Computed properties of MgZnAsI (R-3m)

MgZnAsI was modelled from CaZnAsI (R-3m) by replacing Ca by Mg.

Method
Structure relaxed by HSE06+D3 in the program VASP. Relaxed separately: r2SCAN+D3(BJ) (our DFT code) and the machine-learned potential PET-OMat-S+D3(BJ).

Computing times, on virtual CPUs of a shared AMD EPYC server
Method | k-points | One run
HSE06+D3 (VASP) | 3×3×3 | not given
r2SCAN+D3(BJ) (our DFT code) | 6×6×6 | 60 s on 1 CPU
r2SCAN+rVV10 (VASP) | 6×6×6 | not given
mTASK (VASP) | 6×6×6 | not given
r2SCAN0 (our DFT code) | 4×4×4 | 2 min on 2 CPUs
PET-OMat-S+D3(BJ) | n/a | under 1 s on 1 CPU
One run is the wall time to compute the 8-atom cell from scratch, at fixed geometry with those k-points, plus any analysis of its bands, orbitals and charges, which differs between methods. Semilocal runs correct the energies, forces and stresses of HSE06+D3 (VASP) for a coarse k-mesh, and a single run's time leaves them out.

Spin-orbit coupling is left out of the properties listed below, though the crystal holds I. The formation energy's elemental references include the I2 molecule. HSE06+D3 (VASP): In tests on layered crystals, this functional mostly had a layer's own lattice within 1%, but put the layers 2 to 3% too far apart. The HSE06+D3 k-mesh is coarse, which can put its gap about 0.1 eV off.

Structure
The crystal is trigonal (R-3m). Its primitive cell in POSCAR format:
MgZnAsI
1.0
-2.0363 3.5269 0
2.0363 3.5269 0
-2.0363 -1.1756 -13.7593
Mg Zn As I
2 2 2 2
Direct
0.0802 0.8395 0.7593
0.9198 0.1605 0.2407
0.3129 0.3743 0.0614
0.6871 0.6257 0.9386
0.3754 0.2493 0.8739
0.6246 0.7507 0.1261
0.2123 0.5753 0.363
0.7877 0.4247 0.637

Properties
Method | Band gap (eV) | Formation energy (eV/atom) | Volume per atom (Å³) | Bulk modulus (GPa)
HSE06+D3 | 1.61 | n/a | 24.70 | n/a
r2SCAN+D3(BJ) | 1.30 | −0.812 | 24.24 | n/a
PET-OMat-S+D3(BJ) | n/a | −0.689 | 24.05 | 29

In HSE06+D3 the gap is indirect; the valence edge is mainly As p. r2SCAN0 typically makes a semiconductor's gap 0.7 eV too wide. The hybrid r2SCAN0 in our DFT code disagrees on the band gap, giving 2.54 eV. rVV10 in our DFT code disagrees on the band gap, giving 0.63 eV.

Stability
At 0 K, HSE06+D3 finds no imaginary vibration at the zone centre.